Crystal record: SbAsSSe2 (C2/m)

SbAsSSe2 was modelled from Sb2SSe2 (R-3m) by replacing 50% of the Sb by As in an ordered pattern.

Method
The geometry is from r2SCAN+D3(BJ) (our DFT code, 500 eV cutoff) under symmetry constraints. Values from the hybrid HSE06+D3(BJ) (our DFT code) and rVV10 (our DFT code) follow a separate relaxation.

Computing times, on virtual CPUs of a shared AMD EPYC server
Method | k-points | One run
r2SCAN+D3(BJ) (our DFT code) | 6×4×6 | 80 s on 1 CPU
r2SCAN+D3(BJ) (VASP) | 6×4×6 | not given
rVV10 (our DFT code) | 6×4×6 | 53 s on 1 CPU
SCAN+rVV10 (VASP) | 6×4×6 | not given
r2SCAN+rVV10+SOC (our DFT code) | 6×4×6 | 46 s on 4 CPUs
SCAN0 (VASP) | 3×2×3 | not given
HSE06+D3(BJ) (our DFT code) | 4×3×4 | 54 s on 2 CPUs
One run is the wall time to compute the 10-atom cell from scratch, at fixed geometry with those k-points, plus any analysis of its bands, orbitals and charges, which differs between methods. Semilocal runs correct the energies, forces and stresses of HSE06+D3(BJ) (our DFT code) for a coarse k-mesh, and a single run's time leaves them out.

Spin-orbit coupling is left out of the properties listed below, though the crystal holds Sb. The formation energy's elemental references include the S8 molecule. HSE06+D3(BJ) (our DFT code): In tests on layered crystals, this functional made a layer's own lattice about 1% too small, and put the layers about 3% too close. The HSE06+D3(BJ) k-mesh is coarse, which can put its gap about 0.05 eV off.

Structure
data_SbAsSSe2
_symmetry_space_group_name_H-M 'C2/m'
_symmetry_Int_Tables_number 12
_cell_length_a 18.925
_cell_length_b 3.846
_cell_length_c 6.721
_cell_angle_alpha 90
_cell_angle_beta 96.62
_cell_angle_gamma 90
loop_
_atom_site_label
_atom_site_fract_x
_atom_site_fract_y
_atom_site_fract_z
S1 0 0 0
S2 0 0.5 0.5
Se1 0.3293 0 0.1285
Se2 0.1722 0 0.4107
As1 0.0957 0 0.6923
Sb1 0.587 0 0.2009

Properties
Property | r2SCAN+D3(BJ) | HSE06+D3(BJ) | rVV10
Band gap (eV) | 0.12 | 0.11 | 0.00
Formation energy (eV/atom) | −0.198 | −0.196 | −0.218
Volume per atom (Å³) | 24.29 | 22.96 | 25.31
Bulk modulus (GPa) | n/a | n/a | 40

The r2SCAN+D3(BJ) gap is so narrow that the bands may be crossed or inverted. SCAN0 typically makes a semiconductor's gap 0.7 eV too wide. The hybrid SCAN0 in the program VASP disagrees on the band gap, giving 0.89 eV.

Stability
At 0 K, r2SCAN+D3(BJ) finds a vibration that is very soft or unstable, though local-orbital rev-vdW-DF2 in the program CP2K finds no imaginary vibration at the zone centre.